Relaxed structures: PbO

Sheets with different numbers of (100) layers were taken from layered PbO, stacked as in the bulk. Each sheet stands free in vacuum, and its atoms and in-plane lattice relaxed.

PbO (Pbcm), relaxed in PBE+D3(BJ) (Quantum ESPRESSO):
{"group": "Pbcm", "cell": {"a": 5.869, "b": 5.532, "c": 4.789}, "sites": [["O", "4d", 0.1404, 0.0889, 0.25], ["Pb", "4d", 0.2324, 0.0105, 0.75]]}

PbO (Pbcm), relaxed in rev-vdW-DF2 (CP2K):
{"group": "Pbcm", "cell": {"a": 6.125, "b": 5.681, "c": 4.822}, "sites": [["O", "4d", 0.1341, 0.0916, 0.25], ["Pb", "4d", 0.224, 0.0146, 0.75]]}

A sheet of PbO (Pbcm), 1 layer, relaxed in PBE+D3(BJ) (Quantum ESPRESSO):
8
Lattice="4.7826 0 0 0 5.6068 0 0 0 15.7342" pbc="T T F"
Pb 3.587 0.077 6.506
Pb 1.196 2.727 6.506
O 1.196 0.508 7.06
O 3.587 2.296 7.06
O 1.196 3.311 8.674
O 3.587 5.099 8.674
Pb 3.587 2.88 9.229
Pb 1.196 5.53 9.229

A sheet of PbO (Pbcm), 1 layer, relaxed in rev-vdW-DF2 (CP2K):
8
Lattice="4.8133 0 0 0 5.7185 0 0 0 15.7342" pbc="T T F"
Pb 3.61 0.092 6.499
Pb 1.203 2.767 6.499
O 1.203 0.528 7.052
O 3.61 2.332 7.052
O 1.203 3.387 8.683
O 3.61 5.191 8.683
Pb 3.61 2.951 9.235
Pb 1.203 5.626 9.235

A sheet of PbO (Pbcm), 2 layers, relaxed in PBE+D3(BJ) (Quantum ESPRESSO):
16
Lattice="4.7856 0 0 0 5.5659 0 0 0 21.5985" pbc="T T F"
Pb 3.589 0.067 6.48
Pb 1.196 2.715 6.48
O 1.196 0.497 7.026
O 3.589 2.285 7.026
O 1.196 3.282 8.656
O 3.589 5.067 8.656
Pb 3.589 2.85 9.206
Pb 1.196 5.499 9.206
Pb 3.589 0.067 12.392
Pb 1.196 2.716 12.392
O 1.196 0.499 12.942
O 3.589 2.284 12.942
O 1.196 3.28 14.573
O 3.589 5.068 14.573
Pb 3.589 2.85 15.118
Pb 1.196 5.498 15.118
